Relaxed structures: Cd3HgTe4

Hydrostatic pressure was applied to Cd3HgTe4. The atoms and the lattice relaxed at each pressure.

Cd3HgTe4 (P-43m), at 2 GPa, relaxed in PBEsol (ABINIT):
{"group": "P-43m", "cell": {"a": 6.409}, "sites": [["Cd", "3c", 0, 0.5, 0.5], ["Hg", "1a", 0, 0, 0], ["Te", "4e", 0.251, 0.251, 0.749]]}

Cd3HgTe4 (P-43m), at 4 GPa, relaxed in PBEsol (ABINIT):
{"group": "P-43m", "cell": {"a": 6.334}, "sites": [["Cd", "3c", 0, 0.5, 0.5], ["Hg", "1a", 0, 0, 0], ["Te", "4e", 0.2511, 0.2511, 0.7489]]}

Cd3HgTe4 (P-43m), at 8 GPa, relaxed in PBEsol (ABINIT):
{"group": "P-43m", "cell": {"a": 6.213}, "sites": [["Cd", "3c", 0, 0.5, 0.5], ["Hg", "1a", 0, 0, 0], ["Te", "4e", 0.2513, 0.2513, 0.7487]]}
